Relaxed structures: Ga6N5Sb

One point defect at a time was put into Ga6N5Sb: Ga vacancy (site 3 of 6); Cu interstitial. The perfect cell has 24 atoms. Its lattice was held, and the atoms relaxed.

A neutral Ga vacancy (site 3 of 6) in Ga6N5Sb (Pm), 24-atom cell, relaxed in r2SCAN:
23
Lattice="0 6.6001 0 -5.9083 3.3 -0.0242 0.0343 -3.3 8.4006" pbc="T T T"
Sb -0.889 1.65 0.575
N -3.921 3.298 0.6
N -3.921 6.602 0.6
Sb -1.028 4.95 2.633
Ga -3.94 3.299 2.651
Ga -3.94 6.601 2.651
Ga -0.959 1.65 3.082
N -4.84 1.65 3.413
N -4.843 4.95 3.388
N -2.02 0.015 3.598
N -2.02 3.285 3.598
Ga -4.849 4.95 5.349
Ga -4.892 1.65 5.45
Ga -1.971 -0.01 5.603
Ga -1.971 3.31 5.603
N -5.846 3.32 5.979
N -5.846 6.58 5.979
N -2.967 1.65 6.231
N -3.003 4.95 6.169
Ga -5.689 3.709 7.976
Ga -5.689 6.191 7.976
Ga -3.166 4.95 8.185
Ga -3.118 1.65 8.255

A neutral Ga vacancy (site 3 of 6) in Ga6N5Sb (Pm), 24-atom cell, relaxed in PBEsol:
23
Lattice="0 6.5185 0 -5.9167 3.2593 -0.0201 0.0284 -3.2593 8.4473" pbc="T T T"
Sb -0.901 1.63 0.605
N -3.932 3.26 0.607
N -3.932 6.518 0.607
Sb -1.019 4.889 2.623
Ga -3.94 3.259 2.667
Ga -3.94 6.518 2.667
Ga -0.956 1.63 3.117
N -4.848 1.63 3.435
N -4.853 4.889 3.418
N -2.024 0.01 3.621
N -2.024 3.249 3.621
Ga -4.86 4.889 5.384
Ga -4.899 1.63 5.476
Ga -1.976 -0.012 5.631
Ga -1.976 3.271 5.631
N -5.865 3.277 6.021
N -5.865 6.501 6.021
N -3.015 4.889 6.212
N -2.978 1.63 6.265
Ga -5.706 3.657 8.021
Ga -5.706 6.121 8.021
Ga -3.175 4.889 8.225
Ga -3.126 1.63 8.292

A neutral Cu interstitial in Ga6N5Sb (Pm), 24-atom cell, relaxed in r2SCAN:
25
Lattice="0 6.6001 0 -5.9083 3.3 -0.0242 0.0343 -3.3 8.4006" pbc="T T T"
N -4.063 3.213 0.24
N -3.988 6.602 0.454
Sb -1.122 4.918 0.884
Sb -1.097 1.688 0.969
Cu -4.512 2.407 1.915
Ga -3.426 4.083 2.928
Ga -3.814 6.504 2.887
Ga -0.826 5.006 3.398
Ga -0.914 1.708 3.464
N -4.798 1.511 3.55
N -1.869 0.042 3.826
N -4.944 5.047 3.774
N -1.828 3.39 3.87
Ga -4.775 1.67 5.464
Ga -4.88 4.983 5.623
Ga -1.961 0.01 5.734
Ga -1.962 3.319 5.749
N -5.833 3.268 6.1
N -5.871 6.673 6.084
N -2.96 4.955 6.222
N -2.957 1.662 6.268
Ga -5.734 6.643 7.931
Ga -5.601 3.285 7.978
Ga -3.169 4.892 8.117
Ga -3.275 1.622 8.209

A neutral Cu interstitial in Ga6N5Sb (Pm), 24-atom cell, relaxed in PBEsol:
25
Lattice="0 6.5185 0 -5.9167 3.2593 -0.0201 0.0284 -3.2593 8.4473" pbc="T T T"
N -4.153 3.163 0.268
N -4.05 6.579 0.606
Sb -0.944 1.628 0.825
Sb -1.47 4.797 1.124
Cu -4.74 2.403 1.904
Ga -3.777 6.533 2.847
Ga -3.35 3.807 2.963
Ga -0.808 1.657 3.358
Ga -0.78 4.942 3.547
N -4.751 1.582 3.608
N -4.767 5.004 3.659
N -1.876 0.061 3.832
N -1.748 3.275 3.94
Ga -4.792 1.676 5.547
Ga -4.81 4.937 5.564
Ga -1.959 0.036 5.771
Ga -1.925 3.266 5.821
N -5.836 3.278 6.078
N -5.835 6.583 6.057
N -2.975 1.66 6.349
N -2.937 4.895 6.288
Ga -5.802 6.181 7.902
Ga -5.659 3.559 8.006
Ga -3.493 1.634 8.232
Ga -3.142 4.864 8.226
